Relaxed structures: AuAlS2

In AuAlS2, a fraction x of the S atoms was replaced by Se. Every composition used one cell of 8 atoms with 4 of these sites, and the atoms and the lattice relaxed.

AuAlS2 (C2/c), relaxed in rMS-RPBEl (VASP):
{"group": "C2/c", "cell": {"a": 14.493, "b": 3.594, "c": 6.197, "beta": 107.4}, "sites": [["Al", "4c", 0.25, 0.25, 0], ["Au", "4a", 0, 0, 0], ["S", "8f", 0.1574, 0.2235, 0.6059]]}

Au2Al2SeS3 (P1), relaxed in PBEsol (our DFT code):
8
Lattice="-3.5903 0.0766 0.0112 0.0206 -1.8299 5.8976 1.6399 7.2639 -0.0158" pbc="T T T"
Se -0.958 2.045 0.593
S 0.929 4.264 2.319
Au -3.57 -0.824 2.973
Al -0.971 2.767 2.977
S -2.859 1.289 3.586
S -1.016 3.395 5.277
Al 0.809 1.862 5.875
Au -1.858 5.452 5.875

Au2Al2SeS3 (P1), relaxed in rMS-RPBEl (VASP):
8
Lattice="-3.6541 0.0611 0.0111 0.0128 -1.8595 5.9937 1.7014 7.3049 -0.0422" pbc="T T T"
Se -0.924 2.066 0.604
S 0.979 4.278 2.334
Au -3.639 -0.854 3.02
Al -0.981 2.764 3.016
S -2.917 1.271 3.639
S -1.046 3.376 5.338
Au -1.887 5.447 5.942
Al 0.842 1.849 5.956

AuAlSeS (P-1), relaxed in PBEsol (our DFT code):
{"group": "P-1", "cell": {"a": 3.66, "b": 6.237, "c": 7.472, "alpha": 107.26, "beta": 99.34, "gamma": 90.73}, "sites": [["Al", "1b", 0, 0, 0.5], ["Al", "1h", 0.5, 0.5, 0.5], ["Au", "1a", 0, 0, 0], ["Au", "1c", 0, 0.5, 0], ["S", "2i", 0.0396, 0.3942, 0.6797], ["Se", "2i", 0.4173, 0.0989, 0.3021]]}

AuAlSeS (P-1), relaxed in rMS-RPBEl (VASP):
{"group": "P-1", "cell": {"a": 3.722, "b": 6.349, "c": 7.535, "alpha": 107.36, "beta": 100.41, "gamma": 90.47}, "sites": [["Al", "1b", 0, 0, 0.5], ["Al", "1h", 0.5, 0.5, 0.5], ["Au", "1a", 0, 0, 0], ["Au", "1c", 0, 0.5, 0], ["S", "2i", 0.0381, 0.3931, 0.6799], ["Se", "2i", 0.4064, 0.1012, 0.3056]]}

Au2Al2Se3S (P1), relaxed in PBEsol (our DFT code):
8
Lattice="-3.7004 0.0813 0.0116 0.0223 -1.8898 6.043 1.6852 7.4514 -0.0314" pbc="T T T"
Au -0.01 0.01 0.022
Al 0.845 3.742 0.023
Se -0.974 2.149 0.611
S 0.966 4.323 2.358
Al -0.973 2.876 2.992
Au 1.655 6.44 2.961
Se -2.93 1.265 3.646
Se -1.024 3.534 5.421

Au2Al2Se3S (P1), relaxed in rMS-RPBEl (VASP):
8
Lattice="-3.7669 0.0642 0.0112 0.0143 -1.9203 6.1539 1.7511 7.4886 -0.0604" pbc="T T T"
Au -0.006 0.009 0.025
Al 0.882 3.76 0.012
Se -0.942 2.164 0.623
S 1.014 4.336 2.376
Al -0.989 2.867 3.032
Au 1.726 6.466 2.983
Se -2.994 1.244 3.71
Se -1.061 3.507 5.489

AuAlSe2 (C2/c), relaxed in PBEsol (our DFT code):
{"group": "C2/c", "cell": {"a": 15.181, "b": 3.752, "c": 6.416, "beta": 107.61}, "sites": [["Al", "4c", 0.25, 0.25, 0], ["Au", "4a", 0, 0, 0], ["Se", "8f", 0.1559, 0.2319, 0.6027]]}

AuAlSe2 (C2/c), relaxed in rMS-RPBEl (VASP):
{"group": "C2/c", "cell": {"a": 15.233, "b": 3.82, "c": 6.536, "beta": 107.82}, "sites": [["Al", "4c", 0.25, 0.25, 0], ["Au", "4a", 0, 0, 0], ["Se", "8f", 0.1565, 0.2252, 0.604]]}
